Relaxed structures from a DFT study of F on N's site in GaN (P63mc)

They can include metastable forms and reference structures, such as a clean host or a free molecule. Learned potentials proposed many of the starting structures, and made any amorphous part.

A periodic cell (FGa36N35, charge +2), relaxed in r2SCAN:
72
Lattice="9.5516 0 0 4.7758 8.2719 0 0 0 10.3689" pbc="T T T"
N 3.189 1.852 1.938
N 6.378 1.855 1.938
N 4.782 4.598 1.949
N 7.958 4.59 1.938
N 11.16 4.59 1.939
N 6.364 7.351 1.937
N 12.756 7.35 1.937
F 9.571 1.85 1.953
N 9.559 7.355 1.95
Ga 4.783 0.919 2.593
Ga 3.203 3.686 2.605
Ga 6.362 3.688 2.607
Ga 4.784 6.422 2.606
Ga 7.971 6.439 2.595
Ga 11.149 6.438 2.593
Ga 1.795 0.808 2.667
Ga 7.764 0.804 2.671
Ga 9.559 3.906 2.667
N 1.602 0.926 4.547
N 4.788 0.926 4.538
N 7.974 0.927 4.547
N 3.196 3.683 4.544
N 6.378 3.683 4.546
N 9.563 3.682 4.547
N 4.788 6.439 4.545
N 7.971 6.44 4.538
N 11.156 6.44 4.538
Ga 9.564 1.846 5.188
Ga 3.211 1.858 5.2
Ga 6.364 1.858 5.2
Ga 4.786 4.602 5.193
Ga 7.952 4.609 5.199
Ga 11.174 4.61 5.201
Ga 6.375 7.339 5.199
Ga 12.751 7.339 5.199
Ga 9.563 7.36 5.19
N 3.195 1.842 7.139
N 6.372 1.843 7.139
N 9.561 1.842 7.14
N 4.783 4.597 7.137
N 7.963 4.601 7.139
N 11.155 4.601 7.14
N 6.376 7.35 7.139
N 9.56 7.356 7.137
N 12.744 7.351 7.138
Ga 1.617 0.911 7.744
Ga 7.952 0.912 7.742
Ga 9.558 3.7 7.745
Ga 4.784 0.918 7.775
Ga 3.197 3.682 7.774
Ga 6.37 3.683 7.774
Ga 4.784 6.429 7.773
Ga 7.972 6.439 7.775
Ga 11.148 6.44 7.774
N 1.615 0.918 9.729
N 4.789 0.924 9.73
N 7.964 0.921 9.728
N 3.196 3.683 9.728
N 6.378 3.683 9.728
N 9.563 3.697 9.73
N 4.787 6.439 9.727
N 7.973 6.441 9.73
N 11.154 6.442 9.73
Ga 9.565 1.846 10.072
Ga 3.208 1.853 10.345
Ga 6.37 1.853 10.346
Ga 7.957 4.608 10.346
Ga 11.169 4.609 10.346
Ga 6.377 7.344 10.346
Ga 12.75 7.347 10.345
Ga 4.787 4.602 10.362
Ga 9.563 7.36 10.362

A periodic cell (FGa36N35), relaxed in r2SCAN:
72
Lattice="9.5516 0 0 4.7758 8.2719 0 0 0 10.3689" pbc="T T T"
Ga 3.182 1.824 0.025
Ga 6.374 1.842 0.03
Ga 4.766 4.592 0.011
Ga 11.129 4.599 0.03
Ga 9.555 7.355 0.012
Ga 12.74 7.361 0.035
F 10.35 2.265 1.343
N 7.949 4.589 1.947
N 6.361 7.351 1.949
N 3.217 1.811 1.989
N 6.39 1.829 1.973
N 4.764 4.596 1.959
N 11.122 4.62 1.992
N 9.549 7.35 1.958
N 12.737 7.392 1.981
Ga 1.623 0.878 2.648
Ga 4.812 0.906 2.613
Ga 3.17 3.671 2.595
Ga 6.353 3.664 2.596
Ga 9.508 3.672 2.648
Ga 4.756 6.438 2.597
Ga 7.968 6.432 2.589
Ga 11.148 6.46 2.611
Ga 8.095 1.018 2.654
N 3.182 3.676 4.547
N 7.958 6.433 4.54
N 1.59 0.918 4.585
N 4.774 0.911 4.562
N 7.933 0.904 4.634
N 6.357 3.674 4.55
N 9.549 3.678 4.595
N 4.768 6.428 4.55
N 11.137 6.434 4.561
Ga 3.198 1.847 5.186
Ga 6.354 1.837 5.201
Ga 9.528 1.828 5.199
Ga 4.769 4.593 5.193
Ga 7.937 4.601 5.185
Ga 11.155 4.603 5.187
Ga 6.361 7.33 5.183
Ga 12.726 7.343 5.199
Ga 9.55 7.351 5.197
N 3.194 1.839 7.133
N 7.932 4.6 7.129
N 11.152 4.601 7.136
N 6.36 7.323 7.125
N 6.351 1.84 7.155
N 9.551 1.835 7.167
N 4.762 4.587 7.151
N 9.545 7.347 7.153
N 12.729 7.334 7.153
Ga 1.622 0.888 7.712
Ga 7.931 0.9 7.743
Ga 9.542 3.714 7.716
Ga 4.77 0.915 7.797
Ga 3.173 3.668 7.797
Ga 6.353 3.672 7.789
Ga 4.766 6.423 7.788
Ga 7.954 6.428 7.786
Ga 11.139 6.428 7.8
N 1.635 0.877 9.65
N 4.785 0.921 9.748
N 7.957 0.918 9.718
N 6.362 3.677 9.741
N 9.538 3.73 9.657
N 4.771 6.432 9.741
N 7.961 6.434 9.737
N 3.167 3.667 9.755
N 11.151 6.44 9.752
Ga 9.581 1.852 9.992
Ga 7.953 4.597 10.365
Ga 6.367 7.346 10.363

A periodic cell (FGa36N35, charge +1, atomic moments summing to 0.6 μB), relaxed in r2SCAN:
72
Lattice="9.5516 0 0 4.7758 8.2719 0 0 0 10.3689" pbc="T T T"
Ga 6.372 1.845 0.002
Ga 4.784 4.6 0.003
Ga 9.558 7.357 0
Ga 12.744 7.354 0.003
F 9.908 2.048 1.722
N 7.955 4.595 1.939
N 6.366 7.345 1.94
N 3.203 1.841 1.952
N 6.369 1.837 1.953
N 4.784 4.598 1.954
N 11.157 4.609 1.951
N 9.551 7.351 1.953
N 12.736 7.351 1.954
Ga 4.792 0.913 2.599
Ga 3.197 3.683 2.598
Ga 6.365 3.67 2.6
Ga 4.77 6.431 2.601
Ga 7.965 6.435 2.591
Ga 11.147 6.448 2.599
Ga 1.752 0.828 2.657
Ga 7.901 0.882 2.663
Ga 9.555 3.86 2.657
N 4.774 0.919 4.546
N 3.189 3.679 4.544
N 6.368 3.677 4.546
N 4.777 6.434 4.547
N 7.962 6.434 4.538
N 11.143 6.432 4.546
N 1.595 0.921 4.558
N 7.938 0.906 4.606
N 9.556 3.678 4.558
Ga 6.35 1.848 5.205
Ga 9.54 1.832 5.181
Ga 3.201 1.852 5.196
Ga 4.779 4.598 5.19
Ga 7.945 4.602 5.194
Ga 11.165 4.603 5.197
Ga 6.366 7.337 5.193
Ga 12.735 7.332 5.204
Ga 9.554 7.355 5.19
N 3.192 1.841 7.137
N 6.359 1.842 7.15
N 9.555 1.839 7.142
N 4.776 4.593 7.139
N 7.953 4.599 7.135
N 11.152 4.599 7.138
N 6.369 7.343 7.134
N 12.737 7.341 7.148
N 9.552 7.351 7.139
Ga 1.613 0.906 7.737
Ga 7.944 0.908 7.743
Ga 9.553 3.699 7.737
Ga 4.777 0.914 7.783
Ga 3.188 3.677 7.781
Ga 6.363 3.678 7.781
Ga 4.777 6.426 7.781
Ga 7.964 6.434 7.776
Ga 11.142 6.435 7.783
N 1.623 0.91 9.703
N 4.787 0.921 9.735
N 7.962 0.921 9.72
N 3.19 3.68 9.735
N 6.374 3.678 9.733
N 9.56 3.708 9.704
N 4.781 6.438 9.733
N 7.968 6.438 9.729
N 11.151 6.443 9.734
Ga 9.573 1.85 10.078
Ga 3.203 1.845 10.362
Ga 7.958 4.603 10.351
Ga 11.159 4.609 10.362
Ga 6.373 7.348 10.352

A periodic cell (FGa36N35, charge +1, atomic moments summing to 0.7 μB), relaxed in r2SCAN:
72
Lattice="9.5516 0 0 4.7758 8.2719 0 0 0 10.3689" pbc="T T T"
F 9.659 1.885 1.749
N 3.164 1.855 1.941
N 6.34 1.857 1.94
N 4.749 4.611 1.948
N 7.925 4.611 1.935
N 11.12 4.607 1.944
N 6.342 7.357 1.937
N 9.527 7.365 1.949
N 12.714 7.371 1.948
Ga 4.756 0.929 2.59
Ga 3.164 3.693 2.594
Ga 6.336 3.692 2.593
Ga 4.748 6.443 2.594
Ga 7.941 6.448 2.59
Ga 11.117 6.451 2.593
Ga 1.715 0.844 2.655
Ga 7.826 0.88 2.661
Ga 9.518 3.844 2.657
N 4.752 0.934 4.537
N 3.162 3.692 4.539
N 6.343 3.694 4.539
N 4.755 6.448 4.54
N 11.123 6.447 4.54
N 7.939 6.45 4.536
N 1.572 0.934 4.56
N 7.925 0.927 4.582
N 9.529 3.699 4.568
Ga 3.177 1.865 5.193
Ga 6.327 1.867 5.196
Ga 9.524 1.853 5.183
Ga 4.753 4.612 5.184
Ga 7.918 4.62 5.193
Ga 11.14 4.618 5.196
Ga 12.716 7.348 5.198
Ga 6.345 7.35 5.191
Ga 9.532 7.369 5.185
N 3.165 1.855 7.133
N 6.332 1.857 7.138
N 9.525 1.853 7.141
N 4.748 4.609 7.133
N 7.924 4.615 7.135
N 11.126 4.614 7.137
N 6.342 7.357 7.131
N 9.527 7.366 7.135
N 12.711 7.355 7.139
Ga 1.586 0.92 7.732
Ga 7.912 0.92 7.735
Ga 9.524 3.715 7.734
Ga 4.749 0.93 7.775
Ga 3.162 3.692 7.774
Ga 6.335 3.693 7.773
Ga 4.751 6.441 7.775
Ga 7.937 6.45 7.772
Ga 11.115 6.449 7.777
N 1.592 0.922 9.698
N 4.756 0.933 9.727
N 7.924 0.928 9.706
N 3.162 3.692 9.728
N 6.346 3.693 9.726
N 9.53 3.717 9.702
N 4.754 6.45 9.728
N 7.942 6.452 9.725
N 11.124 6.452 9.731
Ga 9.537 1.856 10.062
Ga 7.929 4.617 10.349
Ga 6.348 7.359 10.349
Ga 3.171 1.857 10.351
Ga 6.341 1.86 10.354
Ga 4.754 4.612 10.365
Ga 11.129 4.616 10.356
Ga 9.532 7.37 10.364
Ga 12.717 7.364 10.36

A periodic cell (FGa36N35), relaxed in r2SCAN:
72
Lattice="9.5516 0 0 4.7758 8.2719 0 0 0 10.3689" pbc="T T T"
Ga 3.18 1.861 0.005
Ga 6.352 1.865 0.011
Ga 4.762 4.628 0.024
Ga 6.371 7.374 0.05
Ga 9.544 7.367 0.028
Ga 7.948 4.608 0.051
Ga 11.132 4.607 0.053
Ga 12.716 7.383 0.054
F 9.584 0.909 1.367
N 3.166 1.862 1.963
N 6.348 1.866 1.967
N 4.752 4.618 1.973
N 7.956 4.595 1.989
N 11.095 4.587 1.996
N 6.401 7.341 2.009
N 9.54 7.365 1.976
N 12.689 7.376 2.015
Ga 4.763 0.921 2.608
Ga 3.153 3.707 2.615
Ga 6.352 3.711 2.613
Ga 7.978 6.415 2.632
Ga 11.111 6.427 2.63
Ga 4.762 6.46 2.611
Ga 1.631 0.924 2.656
Ga 7.926 0.981 2.662
Ga 9.513 3.517 2.664
N 1.575 0.936 4.593
N 4.762 0.936 4.558
N 7.945 0.938 4.61
N 3.171 3.702 4.566
N 6.35 3.705 4.567
N 9.538 3.722 4.648
N 4.765 6.452 4.563
N 7.956 6.454 4.581
N 11.13 6.455 4.58
Ga 3.185 1.871 5.198
Ga 6.34 1.873 5.201
Ga 9.537 1.88 5.215
Ga 4.761 4.62 5.209
Ga 7.941 4.624 5.217
Ga 11.134 4.625 5.216
Ga 6.358 7.352 5.199
Ga 9.543 7.372 5.215
Ga 12.725 7.357 5.202
N 3.186 1.863 7.141
N 6.336 1.867 7.146
N 6.358 7.348 7.146
N 9.538 1.845 7.185
N 4.76 4.619 7.166
N 7.934 4.615 7.172
N 11.138 4.614 7.171
N 9.54 7.367 7.171
N 12.72 7.351 7.152
Ga 1.614 0.912 7.734
Ga 7.908 0.916 7.74
Ga 4.762 0.934 7.801
Ga 3.173 3.696 7.804
Ga 6.348 3.699 7.806
Ga 9.536 3.714 7.763
Ga 7.947 6.446 7.814
Ga 11.133 6.445 7.816
Ga 4.763 6.455 7.814
N 1.639 0.916 9.673
N 7.902 0.927 9.684
N 9.541 3.699 9.739
N 4.768 0.936 9.753
N 3.173 3.7 9.756
N 6.354 3.702 9.757
N 7.956 6.442 9.763
N 11.136 6.443 9.768
N 4.764 6.474 9.771
Ga 9.549 1.826 10.027

A periodic cell (FGa36N35), relaxed in r2SCAN:
72
Lattice="9.5516 0 0 4.7758 8.2719 0 0 0 10.3689" pbc="T T T"
Ga 3.173 1.83 0.006
Ga 6.355 1.853 0.016
Ga 4.742 4.604 0.002
Ga 11.107 4.597 0.026
Ga 9.539 7.36 0.004
Ga 12.722 7.373 0.029
F 10.36 2.118 1.344
N 4.727 4.624 1.948
N 7.909 4.607 1.939
N 6.345 7.367 1.934
N 3.237 1.829 1.97
N 6.35 1.857 1.957
N 11.069 4.589 1.986
N 9.533 7.354 1.951
N 12.716 7.429 1.976
Ga 1.688 0.877 2.634
Ga 4.808 0.91 2.603
Ga 9.434 3.611 2.647
Ga 3.143 3.683 2.585
Ga 6.314 3.688 2.585
Ga 7.951 6.434 2.58
Ga 11.126 6.449 2.596
Ga 4.733 6.465 2.587
Ga 8.042 1.081 2.65
N 3.16 3.687 4.537
N 6.33 3.689 4.542
N 4.745 6.443 4.539
N 7.939 6.445 4.531
N 11.119 6.441 4.548
N 1.566 0.933 4.558
N 4.757 0.917 4.552
N 7.91 0.918 4.63
N 9.523 3.693 4.603
Ga 9.506 1.843 5.193
Ga 3.183 1.857 5.169
Ga 6.33 1.853 5.195
Ga 4.744 4.608 5.183
Ga 7.914 4.612 5.179
Ga 11.129 4.611 5.177
Ga 6.34 7.341 5.163
Ga 9.534 7.356 5.19
Ga 12.703 7.355 5.188
N 3.179 1.847 7.111
N 6.332 1.851 7.147
N 4.74 4.598 7.141
N 7.912 4.607 7.125
N 11.131 4.606 7.129
N 6.343 7.329 7.104
N 12.708 7.344 7.143
N 9.531 7.352 7.146
N 9.536 1.84 7.164
Ga 1.613 0.891 7.692
Ga 7.911 0.909 7.733
Ga 9.522 3.721 7.712
Ga 4.753 0.921 7.782
Ga 3.153 3.674 7.784
Ga 6.331 3.684 7.78
Ga 4.747 6.435 7.775
Ga 7.936 6.436 7.774
Ga 11.124 6.432 7.796
N 1.632 0.879 9.62
N 4.773 0.924 9.731
N 7.938 0.927 9.708
N 3.148 3.673 9.742
N 6.338 3.688 9.73
N 9.519 3.724 9.662
N 4.754 6.445 9.73
N 7.948 6.437 9.726
N 11.135 6.44 9.75
Ga 9.573 1.846 9.969
Ga 6.354 7.354 10.345
Ga 7.931 4.601 10.362

A periodic cell (FGa70N69, charge +2), relaxed in r2SCAN:
140
Lattice="9.5516 5.5146 -5.1844 3.1839 11.0292 5.1844 11.1435 -2.7573 5.1844" pbc="T T T"
N 7.966 4.588 -3.246
N 11.134 4.591 -3.246
F 9.559 7.358 -3.232
Ga 6.347 3.647 -2.597
Ga 9.551 3.661 -2.582
Ga 7.744 6.31 -2.518
Ga 11.353 6.316 -2.521
N 1.607 0.911 -0.643
N 6.371 3.677 -0.649
N 9.552 3.675 -0.642
N 12.734 3.68 -0.65
N 15.917 3.677 -0.644
N 7.96 6.433 -0.644
N 11.144 6.433 -0.644
N 14.326 6.437 -0.647
N 9.552 9.19 -0.644
N 12.738 9.192 -0.639
N 11.146 11.944 -0.647
Ga 3.203 1.848 -0.021
Ga 6.371 1.835 -0.008
Ga 9.548 1.829 -0.01
Ga 12.741 1.838 -0.013
Ga 4.782 4.599 -0.005
Ga 7.961 4.573 0.014
Ga 11.142 4.573 0.013
Ga 14.325 4.598 -0.008
Ga 17.493 4.606 -0.021
Ga 6.349 7.365 0.015
Ga 9.552 7.353 -0.004
Ga 12.752 7.366 0.017
Ga 15.917 7.36 0
Ga 7.94 10.12 0.012
Ga 11.164 10.118 0.016
Ga 14.336 10.115 0.004
Ga 12.741 12.862 0
N 4.771 -0.916 1.947
N 6.374 1.842 1.944
N 9.549 1.843 1.945
N 12.742 1.845 1.943
N 15.922 1.84 1.948
N 3.188 1.851 1.938
N 1.604 4.594 1.939
N 4.774 4.595 1.946
N 14.321 4.602 1.944
N 17.507 4.606 1.939
N 19.094 7.348 1.938
N 9.551 7.353 1.932
N 17.507 10.112 1.944
N 9.554 12.86 1.944
N 15.918 12.863 1.944
N 7.956 4.597 1.951
N 11.14 4.596 1.95
N 6.367 7.35 1.951
N 12.733 7.354 1.954
N 15.921 7.353 1.952
N 7.958 10.107 1.95
N 11.143 10.108 1.954
N 14.326 10.11 1.953
N 12.736 12.87 1.952
Ga 11.146 0.944 2.549
Ga 4.81 0.918 2.588
Ga 7.961 0.919 2.582
Ga 14.327 0.919 2.581
Ga 3.201 3.687 2.606
Ga 6.367 3.678 2.593
Ga 9.548 3.681 2.588
Ga 12.733 3.682 2.586
Ga 15.883 3.674 2.587
Ga 4.776 6.432 2.593
Ga 7.961 6.435 2.587
Ga 11.142 6.435 2.589
Ga 14.325 6.438 2.591
Ga 17.497 6.442 2.602
Ga 6.369 9.186 2.588
Ga 9.551 9.189 2.589
Ga 12.738 9.193 2.595
Ga 15.916 9.195 2.591
Ga 19.089 9.221 2.586
Ga 7.962 11.944 2.586
Ga 11.146 11.945 2.59
Ga 14.329 11.944 2.591
Ga 17.513 11.95 2.584
Ga 15.938 14.679 2.586
Ga 20.698 6.674 2.663
N 9.539 -1.846 4.543
N 7.958 0.92 4.54
N 11.145 0.936 4.542
N 14.331 0.921 4.539
N 6.369 3.677 4.541
N 9.552 3.678 4.54
N 12.736 3.678 4.539
N 15.922 3.678 4.536
N 4.777 6.433 4.541
N 7.963 6.435 4.535
N 11.14 6.433 4.537
N 14.325 6.432 4.539
N 17.511 6.433 4.543
N 3.184 9.188 4.54
N 6.37 9.189 4.541
N 9.55 9.187 4.536
N 12.735 9.19 4.548
N 15.922 9.192 4.546
N 19.106 9.187 4.535
N 7.961 11.947 4.539
N 11.142 11.946 4.539
N 14.33 11.949 4.546
N 20.695 11.945 4.54
N 17.517 11.951 4.537
Ga 11.145 -0.918 4.878
Ga 9.534 1.852 5.164
Ga 12.753 1.851 5.164
Ga 7.957 4.602 5.176
Ga 11.143 4.601 5.177
Ga 14.327 4.6 5.176
Ga 6.372 7.347 5.176
Ga 12.731 7.349 5.174
Ga 9.552 7.353 5.181
Ga 15.91 7.354 5.175
Ga 4.779 10.089 5.163
Ga 7.964 10.107 5.177
Ga 11.138 10.108 5.173
Ga 14.326 10.109 5.177
Ga 17.514 10.115 5.171
Ga 20.696 10.106 5.177
Ga 22.286 12.847 5.163
Ga 19.103 12.867 5.177
N 11.144 4.59 7.131
N 14.334 4.599 7.129
N 12.732 7.346 7.13
N 15.922 7.348 7.13
N 9.551 7.353 7.132
N 11.135 10.111 7.13
N 17.52 10.112 7.128
N 14.327 10.111 7.152
Ga 12.713 9.179 7.734
Ga 15.941 9.181 7.733
Ga 12.751 3.708 7.773
Ga 11.137 6.432 7.77
Ga 14.328 6.436 7.766
Ga 9.547 9.187 7.77

A periodic cell (FGa70N69), relaxed in r2SCAN:
140
Lattice="9.5516 5.5146 -5.1844 3.1839 11.0292 5.1844 11.1435 -2.7573 5.1844" pbc="T T T"
F 9.605 6.443 -3.843
N 7.933 4.618 -3.199
N 11.186 4.577 -3.205
Ga 6.361 3.678 -2.582
Ga 9.55 3.695 -2.594
Ga 11.198 6.42 -2.545
Ga 7.95 6.491 -2.542
N 1.648 0.903 -0.732
N 6.361 3.675 -0.628
N 9.549 3.676 -0.638
N 12.737 3.672 -0.633
N 15.915 3.677 -0.64
N 7.958 6.432 -0.601
N 11.136 6.429 -0.614
N 14.321 6.433 -0.638
N 9.552 9.225 -0.563
N 12.732 9.192 -0.632
N 11.15 11.958 -0.629
Ga 3.191 1.842 -0.021
Ga 6.367 1.84 0.005
Ga 9.547 1.838 -0.01
Ga 12.741 1.835 -0.009
Ga 4.772 4.598 0.008
Ga 7.957 4.588 0.008
Ga 11.141 4.581 0.008
Ga 14.324 4.593 0.003
Ga 17.506 4.598 -0.015
Ga 6.36 7.361 0.015
Ga 9.547 7.381 0.014
Ga 12.736 7.361 0.012
Ga 15.917 7.353 0
Ga 7.955 10.123 0.013
Ga 11.143 10.124 0.017
Ga 14.326 10.111 0.002
Ga 12.738 12.879 0.003
N 3.174 1.84 1.938
N 9.544 1.841 1.943
N 12.74 1.841 1.944
N 17.513 4.601 1.939
N 4.779 -0.922 1.955
N 6.361 1.84 1.957
N 15.914 1.84 1.956
N 1.556 4.57 1.973
N 4.765 4.593 1.96
N 7.956 4.59 1.961
N 11.143 4.59 1.959
N 14.328 4.592 1.955
N 6.365 7.348 1.964
N 9.551 7.349 1.968
N 19.114 7.345 1.962
N 12.734 7.351 1.96
N 15.917 7.351 1.953
N 7.947 10.113 1.968
N 11.151 10.117 1.973
N 14.327 10.11 1.956
N 17.517 10.103 1.956
N 9.553 12.871 1.957
N 12.738 12.881 1.957
N 15.928 12.853 1.955
Ga 4.775 0.915 2.593
Ga 7.955 0.921 2.587
Ga 11.143 0.942 2.55
Ga 14.326 0.92 2.59
Ga 3.161 3.684 2.598
Ga 6.36 3.678 2.598
Ga 9.548 3.675 2.599
Ga 12.736 3.675 2.6
Ga 15.92 3.675 2.594
Ga 20.666 6.248 2.641
Ga 4.77 6.432 2.6
Ga 7.96 6.43 2.596
Ga 11.14 6.43 2.595
Ga 14.328 6.429 2.59
Ga 17.522 6.443 2.589
Ga 6.365 9.185 2.601
Ga 9.549 9.193 2.588
Ga 12.736 9.191 2.598
Ga 15.921 9.191 2.589
Ga 19.115 9.173 2.591
Ga 7.965 11.949 2.593
Ga 17.521 11.94 2.586
Ga 11.146 11.958 2.593
Ga 14.327 11.95 2.59
Ga 15.938 14.683 2.6
N 9.507 -1.85 4.463
N 7.959 0.919 4.54
N 11.142 0.926 4.525
N 14.324 0.922 4.544
N 6.366 3.676 4.55
N 15.921 3.677 4.548
N 11.143 6.422 4.544
N 14.326 6.422 4.539
N 17.514 6.432 4.543
N 9.548 9.185 4.543
N 15.92 9.188 4.546
N 19.107 9.196 4.543
N 7.966 11.947 4.548
N 14.327 11.947 4.546
N 11.141 11.953 4.544
N 17.515 11.951 4.537
N 9.555 3.663 4.55
N 12.734 3.663 4.553
N 4.775 6.436 4.552
N 7.963 6.427 4.55
N 3.187 9.211 4.558
N 6.368 9.187 4.553
N 12.734 9.184 4.551
N 20.699 11.953 4.552
Ga 11.15 -0.945 4.815
Ga 9.546 1.831 5.209
Ga 12.733 1.83 5.216
Ga 7.963 4.589 5.189
Ga 11.144 4.588 5.193
Ga 14.324 4.589 5.194
Ga 6.371 7.349 5.188
Ga 9.556 7.349 5.184
Ga 12.735 7.337 5.172
Ga 15.917 7.341 5.168
Ga 4.786 10.119 5.199
Ga 7.961 10.107 5.185
Ga 11.134 10.113 5.164
Ga 14.326 10.107 5.174
Ga 17.521 10.115 5.164
Ga 20.696 10.112 5.188
Ga 19.103 12.867 5.186
Ga 22.284 12.881 5.205
N 11.145 4.593 7.142
N 14.319 4.588 7.147
N 12.734 7.333 7.119
N 15.918 7.329 7.116
N 9.558 7.351 7.137
N 11.126 10.119 7.112
N 14.329 10.107 7.14
N 17.532 10.12 7.111
Ga 12.7 9.171 7.704
Ga 15.961 9.168 7.698
Ga 12.722 3.652 7.786
Ga 11.145 6.425 7.783
Ga 14.325 6.43 7.783
Ga 9.551 9.188 7.776

A periodic cell (FGa70N69, charge +1, atomic moments summing to 0.6 μB), relaxed in r2SCAN:
140
Lattice="9.5516 5.5146 -5.1844 3.1839 11.0292 5.1844 11.1435 -2.7573 5.1844" pbc="T T T"
F 9.979 7.6 -3.489
N 7.942 4.579 -3.231
N 11.142 4.587 -3.246
Ga 6.347 3.658 -2.589
Ga 9.538 3.678 -2.586
Ga 11.32 6.338 -2.534
Ga 7.895 6.398 -2.534
N 1.62 0.906 -0.67
N 6.36 3.667 -0.638
N 9.546 3.677 -0.639
N 12.733 3.68 -0.649
N 15.921 3.675 -0.639
N 7.925 6.413 -0.588
N 11.143 6.435 -0.638
N 14.33 6.434 -0.638
N 9.554 9.189 -0.638
N 12.736 9.191 -0.637
N 11.146 11.949 -0.638
Ga 3.203 1.84 -0.008
Ga 6.369 1.831 -0.001
Ga 9.545 1.834 -0.012
Ga 12.741 1.839 -0.013
Ga 4.776 4.595 0.003
Ga 7.948 4.571 0.021
Ga 11.137 4.578 0.009
Ga 14.326 4.594 0
Ga 17.503 4.598 0.005
Ga 9.529 7.34 -0.011
Ga 6.341 7.355 0.021
Ga 12.748 7.362 0.015
Ga 15.922 7.355 0.007
Ga 7.942 10.113 0.008
Ga 11.158 10.116 0.015
Ga 14.332 10.112 0.005
Ga 12.739 12.869 0.007
N 9.548 1.846 1.941
N 12.744 1.848 1.939
N 14.316 4.599 1.949
N 9.552 7.354 1.938
N 19.095 7.355 1.938
N 17.506 10.114 1.947
N 9.549 12.857 1.949
N 15.919 12.862 1.947
N 4.778 -0.919 1.952
N 3.22 1.84 1.951
N 6.384 1.84 1.951
N 15.911 1.834 1.954
N 1.611 4.626 1.951
N 4.775 4.596 1.955
N 7.955 4.59 1.964
N 11.138 4.596 1.951
N 17.486 4.59 1.953
N 6.36 7.352 1.965
N 12.735 7.355 1.956
N 15.924 7.353 1.957
N 7.957 10.105 1.95
N 11.144 10.11 1.956
N 14.326 10.11 1.955
N 12.738 12.873 1.957
Ga 11.147 0.95 2.545
Ga 4.818 0.915 2.596
Ga 7.968 0.918 2.589
Ga 14.323 0.917 2.588
Ga 3.195 3.684 2.602
Ga 6.366 3.675 2.599
Ga 9.547 3.681 2.592
Ga 12.731 3.683 2.589
Ga 15.892 3.669 2.596
Ga 4.773 6.434 2.599
Ga 7.959 6.434 2.584
Ga 11.14 6.436 2.588
Ga 14.328 6.434 2.59
Ga 17.505 6.423 2.598
Ga 20.7 6.633 2.65
Ga 6.368 9.187 2.592
Ga 9.551 9.188 2.588
Ga 12.737 9.193 2.597
Ga 15.917 9.193 2.592
Ga 19.092 9.217 2.585
Ga 7.963 11.942 2.589
Ga 11.144 11.95 2.591
Ga 14.327 11.946 2.592
Ga 17.514 11.95 2.586
Ga 15.936 14.684 2.585
N 9.546 -1.842 4.537
N 7.962 0.916 4.545
N 11.147 0.949 4.516
N 14.323 0.916 4.547
N 6.367 3.673 4.549
N 9.552 3.679 4.545
N 12.732 3.681 4.542
N 15.907 3.673 4.547
N 4.774 6.433 4.549
N 7.962 6.434 4.538
N 11.141 6.434 4.538
N 14.324 6.432 4.54
N 17.509 6.428 4.545
N 3.183 9.194 4.545
N 6.371 9.189 4.545
N 9.551 9.187 4.538
N 12.735 9.19 4.55
N 15.921 9.191 4.547
N 19.106 9.186 4.535
N 7.963 11.942 4.542
N 11.141 11.945 4.54
N 14.329 11.948 4.547
N 17.516 11.95 4.537
N 20.696 11.95 4.545
Ga 11.161 -0.91 4.894
Ga 9.542 1.848 5.166
Ga 12.746 1.854 5.176
Ga 7.957 4.6 5.178
Ga 11.142 4.602 5.182
Ga 14.322 4.6 5.184
Ga 6.371 7.348 5.178
Ga 12.732 7.349 5.175
Ga 15.913 7.349 5.173
Ga 9.552 7.352 5.181
Ga 4.78 10.097 5.166
Ga 7.965 10.105 5.182
Ga 11.138 10.109 5.176
Ga 14.326 10.109 5.179
Ga 17.516 10.114 5.171
Ga 20.694 10.11 5.184
Ga 19.102 12.867 5.186
Ga 22.285 12.859 5.19
N 11.144 4.598 7.136
N 14.336 4.609 7.136
N 12.733 7.348 7.13
N 15.923 7.347 7.125
N 9.552 7.354 7.133
N 11.137 10.112 7.13
N 17.524 10.113 7.124
N 14.33 10.113 7.15
Ga 12.717 9.181 7.741
Ga 15.947 9.18 7.729
Ga 12.752 3.716 7.781
Ga 11.139 6.437 7.778
Ga 14.329 6.443 7.773
Ga 9.552 9.187 7.778
